Relaxed structures: ZrSnS2Se2

One point defect at a time was put into ZrSnS2Se2: Sn-on-Zr antisite (site 2 of 2); S-on-Sn antisite; S interstitial. The perfect cell has 24 atoms. Its lattice was held, and the atoms relaxed.

ZrSnS2Se2 (Cm), relaxed in r2SCAN (VASP):
{"group": "Cm", "cell": {"a": 13.14, "b": 7.561, "c": 7.509, "beta": 124.55}, "sites": [["S", "2a", 0.1214, 0.5, 0.8561], ["S", "2a", 0.123, 0, 0.8538], ["S", "4b", 0.3805, 0.2356, 0.3875], ["Se", "2a", 0.1174, 0.5, 0.3592], ["Se", "2a", 0.1266, 0, 0.3712], ["Se", "4b", 0.3776, 0.2513, 0.886], ["Sn", "4b", 0.1265, 0.2523, 0.6195], ["Zr", "2a", 0.3566, 0, 0.1295], ["Zr", "2a", 0.3859, 0, 0.6442]]}

ZrSnS2Se2 (Cm), relaxed in PBEsol (VASP):
{"group": "Cm", "cell": {"a": 12.957, "b": 7.496, "c": 7.375, "beta": 124.37}, "sites": [["S", "2a", 0.3779, 0, 0.1391], ["S", "2a", 0.38, 0.5, 0.1462], ["S", "4b", 0.1208, 0.2619, 0.6122], ["Se", "2a", 0.3727, 0.5, 0.638], ["Se", "2a", 0.3851, 0, 0.6518], ["Se", "4b", 0.118, 0.2455, 0.1069], ["Sn", "4b", 0.373, 0.2472, 0.382], ["Zr", "2a", 0.114, 0.5, 0.3523], ["Zr", "2a", 0.1469, 0.5, 0.8702]]}

ZrSnS2Se2 (Cm), relaxed in LDA (CP2K):
{"group": "Cm", "cell": {"a": 12.793, "b": 7.415, "c": 7.292, "beta": 124.42}, "sites": [["S", "2a", 0.3773, 0, 0.1346], ["S", "2a", 0.3807, 0.5, 0.1434], ["S", "4b", 0.1229, 0.2602, 0.6151], ["Se", "2a", 0.3747, 0.5, 0.6403], ["Se", "2a", 0.383, 0, 0.6505], ["Se", "4b", 0.1167, 0.2435, 0.1069], ["Sn", "4b", 0.3721, 0.2471, 0.3806], ["Zr", "2a", 0.1148, 0.5, 0.3555], ["Zr", "2a", 0.146, 0.5, 0.8706]]}

A neutral Sn-on-Zr antisite (site 2 of 2) in ZrSnS2Se2 (Cm), 24-atom cell, relaxed in r2SCAN (VASP):
24
Lattice="0 -7.5608 0 2.2502 3.7804 6.2073 -10.8888 3.7804 6.078" pbc="T T T"
Sn -3.297 -5.649 2.326
Sn -3.297 -1.912 2.326
Zr -0.001 -3.78 2.363
S -1.06 -1.993 3.833
Se -4.392 0 3.829
S -1.06 1.993 3.833
Se -4.303 -3.78 3.93
Sn -8.671 0 5.282
Zr -1.903 -3.78 5.41
Se -9.765 -1.914 6.839
Se -9.765 1.914 6.839
Se -3.196 -1.863 6.867
S -6.6 0 6.902
Se -3.196 1.863 6.867
S -6.512 3.78 6.933
S 0.085 0 7.127
S 0.013 3.78 7.106
Zr -4.394 3.78 8.294
Sn -7.556 -1.879 8.418
Sn -7.556 1.879 8.418
S -5.411 1.995 9.897
S -5.411 5.566 9.897
Se -8.643 0 10.007
Se -8.663 3.78 9.959

A neutral Sn-on-Zr antisite (site 2 of 2) in ZrSnS2Se2 (Cm), 24-atom cell, relaxed in PBEsol (VASP):
24
Lattice="0 -7.4962 0 2.2369 3.7481 6.1169 -10.7188 3.7481 5.9512" pbc="T T T"
Sn -3.25 -5.599 2.294
Zr 0.023 -3.748 2.33
Sn -3.25 -1.897 2.294
S -1.014 -1.958 3.789
Se -4.38 0 3.793
S -1.014 1.958 3.789
Se -4.243 -3.748 3.915
Sn -8.534 0 5.165
Zr -1.816 -3.748 5.336
Se -9.646 -1.928 6.697
Se -3.149 -1.816 6.71
Se -3.149 1.816 6.71
Se -9.646 1.928 6.697
S -6.46 0 6.752
S -6.413 3.748 6.754
S 0.134 0 6.998
S 0.082 3.748 7.003
Zr -4.309 3.748 8.094
Sn -7.426 -1.861 8.268
Sn -7.426 1.861 8.268
S -5.276 1.964 9.712
S -5.276 5.532 9.712
Se -8.559 3.748 9.798
Se -8.505 0 9.888

A neutral Sn-on-Zr antisite (site 2 of 2) in ZrSnS2Se2 (Cm), 24-atom cell, relaxed in LDA (CP2K):
24
Lattice="0 -7.4147 0 2.2032 3.7073 6.0421 -10.5894 3.7073 5.8901" pbc="T T T"
Sn -3.22 -5.538 2.258
Zr 0.008 -3.707 2.299
Sn -3.22 -1.876 2.258
S -0.988 -1.924 3.759
Se -4.317 0 3.766
S -0.988 1.924 3.759
Se -4.216 -3.707 3.862
Sn -8.435 0 5.121
Zr -1.809 -3.707 5.269
Se -9.54 -1.921 6.627
Se -3.133 -1.783 6.63
Se -3.133 1.783 6.63
Se -9.54 1.921 6.627
S -6.365 0 6.669
S -6.334 3.707 6.657
S 0.133 0 6.88
S 0.092 3.707 6.903
Zr -4.271 3.707 8.02
Sn -7.34 -1.84 8.181
Sn -7.34 1.84 8.181
S -5.202 1.928 9.617
S -5.202 5.487 9.617
Se -8.469 3.707 9.699
Se -8.397 0 9.786

A neutral S-on-Sn antisite in ZrSnS2Se2 (Cm), 24-atom cell, relaxed in r2SCAN (VASP):
24
Lattice="0 -7.5608 0 2.2502 3.7804 6.2073 -10.8888 3.7804 6.078" pbc="T T T"
Sn -3.412 -1.941 2.229
Sn -3.304 -5.709 2.342
Zr -0.124 -3.673 2.313
Se -4.372 -0.072 3.818
S -1.098 2.002 3.78
Se -4.295 -3.789 3.91
S -0.982 -2.005 3.888
Zr -8.33 0.097 5.318
Zr -1.908 -3.801 5.416
Se -9.772 1.882 6.806
Se -3.253 1.876 6.847
Se -3.167 -1.864 6.856
S -6.486 3.772 6.91
Se -9.624 -1.926 6.999
S -6.533 0.028 6.968
S 0.068 -0.04 7.069
S 0.029 3.73 7.088
Sn -7.486 1.938 8.278
Zr -4.486 3.881 8.336
S -7.953 -1.917 8.569
Se -8.68 -0.169 9.92
S -5.47 2.026 9.908
Se -8.632 3.885 9.958
S -5.284 5.568 9.973

A neutral S-on-Sn antisite in ZrSnS2Se2 (Cm), 24-atom cell, relaxed in PBEsol (VASP):
24
Lattice="0 -7.4962 0 2.2369 3.7481 6.1169 -10.7188 3.7481 5.9512" pbc="T T T"
Zr -0.07 -3.663 2.203
Sn -3.323 -1.921 2.231
Sn -3.269 -5.642 2.307
S -1.056 1.967 3.706
S -0.963 -1.97 3.795
Se -4.371 -0.046 3.806
Se -4.245 -3.744 3.911
Zr -8.223 0.08 5.214
Zr -1.798 -3.773 5.311
Se -9.656 1.915 6.625
Se -3.133 -1.84 6.702
Se -3.195 1.836 6.704
Se -9.438 -1.896 6.82
S -6.456 3.795 6.843
S 0.089 -0.056 6.923
S -6.412 0.001 6.858
S 0.087 3.692 6.988
Sn -7.435 1.877 8.242
Zr -4.367 3.806 8.162
S -7.622 -1.926 8.365
S -5.327 5.556 9.697
Se -8.54 -0.187 9.766
S -5.315 1.994 9.754
Se -8.465 3.893 9.832

A neutral S-on-Sn antisite in ZrSnS2Se2 (Cm), 24-atom cell, relaxed in LDA (CP2K):
24
Lattice="0 -7.4147 0 2.2032 3.7073 6.0421 -10.5894 3.7073 5.8901" pbc="T T T"
Zr -0.056 -3.6 2.185
Sn -3.335 -1.908 2.166
Sn -3.218 -5.583 2.28
S -1.03 1.948 3.671
S -0.901 -1.922 3.784
Se -4.308 -0.048 3.771
Se -4.215 -3.7 3.855
Zr -1.785 -3.7 5.231
Zr -8.14 0.067 5.17
Se -3.111 -1.801 6.632
Se -3.199 1.806 6.592
Se -9.536 1.923 6.551
Se -9.361 -1.872 6.728
S -6.322 -0.029 6.794
S 0.092 -0.049 6.821
S -6.38 3.753 6.756
S 0.089 3.629 6.895
Zr -4.308 3.757 8.075
Sn -7.348 1.847 8.176
S -7.512 -1.91 8.27
S -5.296 5.508 9.581
Se -8.433 -0.181 9.687
S -5.222 1.957 9.661
Se -8.386 3.818 9.745

A neutral S interstitial in ZrSnS2Se2 (Cm), 24-atom cell, relaxed in r2SCAN (VASP):
25
Lattice="0 -7.5608 0 2.2502 3.7804 6.2073 -10.8888 3.7804 6.078" pbc="T T T"
Zr -0.063 -3.521 2.246
Sn -3.417 -1.892 2.418
Sn -3.258 -5.628 2.635
S -1.119 -1.837 3.84
S -0.984 2.203 3.916
Se -4.354 0.053 4.059
Se -4.332 -3.682 4.153
Zr -8.791 0.29 5.43
Zr -1.892 -3.588 5.498
Se 1.989 1.533 6.051
Se -9.823 -1.772 6.855
S -6.565 0.01 6.943
Se -3.259 2.057 7.005
Se -3.162 -1.718 7.054
S -6.343 3.761 7.098
S -9.475 2.127 7.196
S -0.064 3.814 7.247
S -0.096 -0.133 7.289
Sn -7.635 -1.942 8.355
Zr -4.294 4.069 8.568
Sn -6.982 1.716 8.711
Se -8.542 3.516 9.83
Se -8.63 0.008 9.923
S -5.528 5.752 10.03
S -5.164 2.202 10.261

A neutral S interstitial in ZrSnS2Se2 (Cm), 24-atom cell, relaxed in PBEsol (VASP):
25
Lattice="0 -7.4962 0 2.2369 3.7481 6.1169 -10.7188 3.7481 5.9512" pbc="T T T"
Zr -0.05 -3.472 2.226
Sn -3.408 -1.928 2.321
Sn -3.148 -5.62 2.633
S -1.11 -1.776 3.755
S -0.895 2.198 3.899
Se -4.303 0.012 4.027
Se -4.278 -3.678 4.118
Zr -8.629 0.288 5.327
Zr -1.847 -3.495 5.413
Se 1.969 1.548 5.919
Se -9.737 -1.769 6.679
S -6.431 -0.037 6.772
Se -3.26 2.072 6.83
Se -3.098 -1.637 6.926
S -6.203 3.706 6.951
S -0.033 -0.189 7.136
S -9.309 2.125 7.094
S -0.015 3.75 7.112
Sn -7.561 -1.96 8.178
Sn -6.816 1.688 8.529
Zr -4.186 4.098 8.452
Se -8.433 3.45 9.698
Se -8.498 0.02 9.771
S -5.449 5.743 9.869
S -5.019 2.196 10.107

A neutral S interstitial in ZrSnS2Se2 (Cm), 24-atom cell, relaxed in LDA (CP2K):
25
Lattice="0 -7.4147 0 2.2032 3.7073 6.0421 -10.5894 3.7073 5.8901" pbc="T T T"
Zr -0.055 -3.436 2.203
Sn -3.373 -1.9 2.302
Sn -3.111 -5.558 2.61
S -1.061 -1.738 3.728
S -0.877 2.168 3.872
Se -4.24 0.015 4.002
Se -4.244 -3.641 4.072
Zr -8.529 0.283 5.267
Zr -1.833 -3.441 5.354
Se 1.905 1.541 5.826
Se -9.645 -1.769 6.596
S -6.342 -0.048 6.687
Se -3.089 -1.599 6.837
Se -3.225 2.042 6.758
S -6.125 3.657 6.856
S -0.045 -0.19 7.038
S -9.211 2.116 7.01
S -0.001 3.716 7.022
Sn -7.495 -1.953 8.064
Sn -6.721 1.659 8.434
Zr -4.137 4.064 8.367
Se -8.354 3.407 9.581
Se -8.386 0.013 9.668
S -5.364 5.691 9.787
S -4.953 2.159 10.002
